Relaxed structures from a DFT study of V on Ga's site in GaP (F-43m); neutral

They can include metastable forms, forms that only their symmetry keeps from distorting, and reference structures, such as a clean host or a free molecule. Many lattices were held, and may come from another functional.

A supercell with the defect (31 Ga, 32 P and 1 V atoms, net moment 2 μB), relaxed in r2SCAN:
64
Lattice="0 10.9335 0 -10.9335 0 0 0 0 10.9335" pbc="T T T"
Ga -5.467 -0.001 0
Ga -8.196 2.737 0
Ga -2.738 2.737 0
Ga -5.467 5.465 0
Ga 0 5.466 0
Ga -8.195 8.194 0
Ga -2.738 8.194 0
V 0 10.931 0
P -9.564 1.368 1.37
P -4.101 1.366 1.367
P -6.831 4.101 1.368
P -1.367 4.1 1.367
P -9.567 6.832 1.367
P -4.103 6.83 1.368
P -6.833 9.565 1.367
P -1.37 9.563 1.37
Ga -8.196 -0.001 2.738
Ga -2.738 -0.001 2.738
Ga -5.466 2.732 2.733
Ga 0 2.737 2.738
Ga -8.201 5.466 2.733
Ga -2.733 5.465 2.733
Ga -5.467 8.2 2.733
Ga 0 8.194 2.739
P -6.831 1.367 4.103
P -1.367 1.366 4.101
P -9.566 4.102 4.103
P -4.1 4.099 4.1
P -6.833 6.832 4.1
P -1.368 6.83 4.103
P -9.567 9.565 4.101
P -4.103 9.565 4.103
Ga -5.467 -0.001 5.467
Ga 0 -0.001 5.467
Ga -8.201 2.732 5.468
Ga -2.733 2.732 5.466
Ga -5.467 5.466 5.467
Ga 0 5.465 5.467
Ga -8.201 8.199 5.466
Ga -2.733 8.2 5.468
P -9.567 1.366 6.833
P -4.103 1.367 6.831
P -6.833 4.099 6.834
P -1.368 4.101 6.831
P -9.566 6.83 6.831
P -4.1 6.832 6.834
P -6.831 9.565 6.831
P -1.367 9.565 6.833
Ga -8.196 -0.001 8.196
Ga -2.738 -0.001 8.196
Ga -5.467 2.732 8.201
Ga 0 2.737 8.196
Ga -8.201 5.465 8.201
Ga -2.733 5.466 8.201
Ga -5.466 8.199 8.201
Ga 0 8.194 8.196
P -6.833 1.366 9.567
P -1.369 1.368 9.565
P -9.567 4.1 9.567
P -4.103 4.101 9.566
P -6.831 6.829 9.566
P -1.367 6.832 9.567
P -9.564 9.562 9.564
P -4.101 9.565 9.567

A supercell with the defect (107 Ga, 108 P and 1 V atoms, net moment 2 μB), relaxed in r2SCAN:
216
Lattice="0 16.4002 0 -16.4002 0 0 0 0 16.4002" pbc="T T T"
Ga -10.934 0 0
Ga -5.467 0 0
Ga -13.661 2.739 0.001
Ga -8.2 2.734 0
Ga -2.739 2.738 0.001
Ga -10.931 5.469 -0.001
Ga -5.469 5.469 0.002
Ga 0 5.467 0
Ga -13.667 8.2 0
Ga -8.2 8.2 0
Ga -2.734 8.2 0
Ga -10.931 10.931 0.002
Ga -5.469 10.932 -0.001
Ga 0 10.934 0
Ga -13.662 13.661 0.001
Ga -8.2 13.666 0
Ga -2.737 13.663 0.001
P -15.03 1.371 1.372
P -9.567 1.366 1.367
P -4.101 1.367 1.368
P -12.296 4.105 1.367
P -6.834 4.1 1.367
P -1.367 4.101 1.367
P -15.034 6.834 1.367
P -9.566 6.834 1.367
P -4.101 6.834 1.367
P -12.3 9.566 1.367
P -6.834 9.566 1.367
P -1.367 9.567 1.367
P -15.033 12.299 1.368
P -9.566 12.3 1.367
P -4.103 12.297 1.367
P -12.299 15.033 1.367
P -6.834 15.034 1.367
P -1.366 15.035 1.366
Ga -13.662 -0.001 2.739
Ga -8.2 0 2.734
Ga -2.737 -0.001 2.737
Ga -10.933 2.733 2.733
Ga -5.467 2.733 2.734
Ga -0.001 2.738 2.739
Ga -13.667 5.467 2.733
Ga -8.2 5.467 2.734
Ga -2.734 5.467 2.734
Ga -10.933 8.2 2.734
Ga -5.467 8.2 2.734
Ga 0 8.2 2.734
Ga -13.667 10.933 2.734
Ga -8.2 10.933 2.734
Ga -2.733 10.933 2.733
Ga -10.933 13.666 2.734
Ga -5.467 13.667 2.733
Ga -0.001 13.663 2.737
P -12.296 1.367 4.104
P -6.834 1.367 4.101
P -1.368 1.367 4.101
P -15.033 4.104 4.104
P -9.567 4.1 4.1
P -4.1 4.1 4.1
P -12.3 6.833 4.1
P -6.833 6.833 4.1
P -1.367 6.834 4.101
P -15.033 9.566 4.101
P -9.567 9.567 4.1
P -4.1 9.567 4.1
P -12.3 12.3 4.1
P -6.833 12.3 4.1
P -1.367 12.297 4.103
P -15.033 15.032 4.101
P -9.566 15.033 4.101
P -4.103 15.033 4.103
Ga -10.931 -0.002 5.469
Ga -5.469 0.001 5.469
Ga 0 0 5.467
Ga -13.667 2.733 5.468
Ga -8.2 2.734 5.467
Ga -2.734 2.733 5.467
Ga -10.933 5.467 5.467
Ga -5.467 5.467 5.467
Ga -0.002 5.469 5.469
Ga -13.667 8.2 5.467
Ga -8.2 8.2 5.467
Ga -2.734 8.2 5.467
Ga -10.934 10.934 5.467
Ga -5.467 10.933 5.467
Ga 0.001 10.932 5.469
Ga -13.667 13.666 5.467
Ga -8.2 13.666 5.467
Ga -2.733 13.667 5.467
P -15.034 1.366 6.834
P -9.566 1.367 6.834
P -4.101 1.367 6.834
P -12.3 4.1 6.834
P -6.833 4.1 6.833
P -1.367 4.1 6.834
P -15.033 6.834 6.834
P -9.567 6.833 6.834
P -4.1 6.833 6.833
P -12.3 9.567 6.833
P -6.833 9.567 6.833
P -1.367 9.566 6.834
P -15.033 12.3 6.834
P -9.567 12.3 6.833
P -4.1 12.3 6.833
P -12.3 15.033 6.834
P -6.834 15.033 6.834
P -1.367 15.034 6.834
Ga -13.667 0 8.2
Ga -8.2 0 8.2
Ga -2.734 0 8.2
Ga -10.933 2.734 8.2
Ga -5.467 2.734 8.2
Ga 0 2.734 8.2
Ga -13.666 5.467 8.2
Ga -8.2 5.467 8.2
Ga -2.734 5.467 8.2
Ga -10.933 8.2 8.2
Ga -5.467 8.2 8.2
Ga 0 8.2 8.2
Ga -13.667 10.933 8.2
Ga -8.2 10.933 8.2
Ga -2.734 10.933 8.2
Ga -10.933 13.666 8.2
Ga -5.467 13.666 8.2
Ga 0 13.666 8.2
P -12.3 1.367 9.566
P -6.834 1.367 9.566
P -1.367 1.366 9.567
P -15.033 4.1 9.566
P -9.567 4.1 9.567
P -4.1 4.1 9.567
P -12.3 6.833 9.567
P -6.834 6.833 9.567
P -1.367 6.834 9.566
P -15.033 9.566 9.566
P -9.567 9.567 9.567
P -4.1 9.567 9.567
P -12.3 12.3 9.567
P -6.833 12.3 9.567
P -1.367 12.3 9.566
P -15.034 15.034 9.567
P -9.566 15.033 9.566
P -4.101 15.033 9.566
Ga -10.931 0.001 10.931
Ga -5.469 -0.002 10.931
Ga 0 0 10.934
Ga -13.667 2.733 10.933
Ga -8.2 2.734 10.933
Ga -2.733 2.733 10.933
Ga -10.934 5.466 10.934
Ga -5.467 5.467 10.933
Ga 0.001 5.469 10.931
Ga -13.666 8.2 10.933
Ga -8.2 8.2 10.933
Ga -2.734 8.2 10.933
Ga -10.933 10.933 10.933
Ga -5.467 10.934 10.934
Ga -0.002 10.931 10.931
Ga -13.667 13.667 10.933
Ga -8.2 13.666 10.933
Ga -2.734 13.666 10.933
P -15.033 1.367 12.299
P -9.566 1.367 12.3
P -4.104 1.367 12.296
P -12.3 4.1 12.3
P -6.834 4.1 12.3
P -1.367 4.105 12.296
P -15.033 6.834 12.3
P -9.567 6.833 12.3
P -4.1 6.833 12.3
P -12.3 9.567 12.3
P -6.833 9.567 12.3
P -1.367 9.566 12.3
P -15.033 12.296 12.296
P -9.567 12.3 12.3
P -4.1 12.3 12.3
P -12.296 15.033 12.296
P -6.834 15.033 12.3
P -1.367 15.033 12.299
Ga -13.661 -0.001 13.661
Ga -8.2 0 13.667
Ga -2.739 -0.001 13.662
Ga -10.933 2.733 13.667
Ga -5.468 2.733 13.667
Ga -0.001 2.739 13.661
Ga -13.667 5.467 13.667
Ga -8.2 5.467 13.666
Ga -2.733 5.467 13.667
Ga -10.933 8.2 13.666
Ga -5.467 8.2 13.667
Ga 0 8.2 13.667
Ga -13.667 10.932 13.667
Ga -8.2 10.933 13.667
Ga -2.734 10.933 13.667
Ga -10.933 13.667 13.667
Ga -5.467 13.666 13.667
Ga -0.001 13.661 13.662
P -12.299 1.367 15.033
P -6.834 1.366 15.034
P -1.372 1.371 15.03
P -15.033 4.101 15.033
P -9.566 4.1 15.033
P -4.104 4.104 15.033
P -12.3 6.834 15.033
P -6.834 6.834 15.033
P -1.367 6.834 15.034
P -15.034 9.566 15.034
P -9.566 9.566 15.033
P -4.101 9.566 15.033
P -12.296 12.296 15.033
P -6.834 12.3 15.033
P -1.368 12.299 15.033
P -15.03 15.029 15.03
P -9.567 15.034 15.034
P -4.101 15.032 15.033
V -16.395 0.005 16.395

A supercell with the defect (31 Ga, 32 P and 1 V atoms, net moment 2 μB), relaxed in HSE06 with r2SCAN's correction to the forces for the k-mesh:
64
Lattice="0 10.9251 0 -10.9251 0 0 0 0 10.9251" pbc="T T T"
Ga -5.463 0 0.001
Ga -8.188 2.737 0
Ga -2.738 2.737 0
Ga -5.463 5.462 0
Ga -0.001 5.462 0.001
Ga -8.188 8.187 0
Ga -2.738 8.187 0.001
V -0.002 10.922 0.002
P -9.549 1.376 1.374
P -4.097 1.366 1.366
P -6.824 4.101 1.366
P -1.366 4.098 1.366
P -9.559 6.828 1.366
P -4.1 6.825 1.366
P -1.376 9.549 1.376
P -6.827 9.56 1.366
Ga -8.188 0 2.738
Ga -5.462 2.731 2.731
Ga 0 2.737 2.738
Ga -8.194 5.463 2.731
Ga -2.731 5.461 2.731
Ga -5.464 8.194 2.731
Ga -0.001 8.187 2.739
Ga -2.738 10.924 2.738
P -6.824 1.368 4.099
P -1.366 1.366 4.097
P -9.558 4.101 4.099
P -4.097 4.097 4.097
P -6.828 6.829 4.097
P -1.366 6.825 4.1
P -9.559 9.56 4.097
P -4.1 9.559 4.1
Ga -5.463 0 5.463
Ga -0.001 0 5.463
Ga -8.194 2.731 5.463
Ga -2.731 2.731 5.462
Ga -5.463 5.462 5.463
Ga 0 5.462 5.463
Ga -8.194 8.194 5.462
Ga -2.731 8.194 5.464
P -9.559 1.367 6.827
P -4.099 1.368 6.825
P -6.828 4.097 6.828
P -1.366 4.101 6.824
P -9.557 6.826 6.824
P -4.097 6.829 6.828
P -6.824 9.559 6.824
P -1.366 9.56 6.827
Ga -8.188 0 8.188
Ga -2.738 0 8.188
Ga -5.463 2.731 8.194
Ga 0 2.737 8.188
Ga -8.194 5.462 8.194
Ga -2.731 5.463 8.194
Ga -5.462 8.194 8.194
Ga 0 8.187 8.188
P -1.374 1.375 9.549
P -9.549 9.551 9.549
P -6.827 1.367 9.559
P -9.559 4.098 9.559
P -4.099 4.1 9.557
P -6.824 6.825 9.557
P -1.366 6.828 9.559
P -4.097 9.56 9.559

A supercell with the defect (31 Ga, 32 P and 1 V atoms, net moment 2 μB), relaxed in PBEsol with r2SCAN's correction to the forces for the k-mesh:
64
Lattice="0 10.9486 0 -10.9486 0 0 0 0 10.9486" pbc="T T T"
Ga -5.475 0 0
Ga -8.212 2.736 0.001
Ga -2.736 2.736 0
Ga -5.475 5.473 0.001
Ga 0 5.474 0
Ga -8.212 8.212 0
V -0.001 10.946 0.002
P -9.597 1.351 1.35
P -4.105 1.37 1.367
P -6.842 4.106 1.37
P -1.367 4.107 1.367
P -9.579 6.843 1.367
P -4.105 6.844 1.369
P -6.841 9.581 1.367
P -1.351 9.597 1.351
Ga -8.212 0 2.736
Ga -2.738 0.002 2.738
Ga -5.474 2.735 2.738
Ga 0 2.737 2.736
Ga -8.214 5.474 2.738
Ga -2.737 5.473 2.737
Ga -10.947 8.21 2.738
Ga -5.476 8.212 2.737
P -6.842 1.369 4.106
P -1.367 1.37 4.105
P -9.579 4.107 4.106
P -4.105 4.106 4.105
P -6.842 6.844 4.105
P -1.369 6.844 4.105
P -9.579 9.581 4.105
P -4.105 9.58 4.105
Ga 0 0 5.475
Ga -8.213 2.736 5.476
Ga -2.738 2.735 5.474
Ga -5.475 5.474 5.475
Ga -0.001 5.473 5.475
Ga -8.214 8.211 5.474
Ga -2.737 8.212 5.476
Ga -5.475 10.947 5.475
P -9.58 1.369 6.842
P -4.106 1.369 6.842
P -6.842 4.106 6.842
P -1.37 4.106 6.842
P -9.579 6.843 6.842
P -4.105 6.844 6.842
P -6.842 9.579 6.842
P -1.367 9.581 6.841
Ga -8.212 -0.001 8.212
Ga -2.736 0 8.212
Ga -5.476 2.736 8.213
Ga -0.001 2.736 8.212
Ga -8.213 5.472 8.213
Ga -2.738 5.474 8.214
Ga -5.474 8.211 8.214
Ga 0 8.212 8.212
P -6.842 1.369 9.58
P -1.35 1.351 9.598
P -9.58 4.106 9.58
P -4.106 4.107 9.579
P -6.842 6.842 9.579
P -1.367 6.843 9.579
P -9.597 9.598 9.597
P -4.105 9.581 9.579
Ga -2.738 8.211 10.947
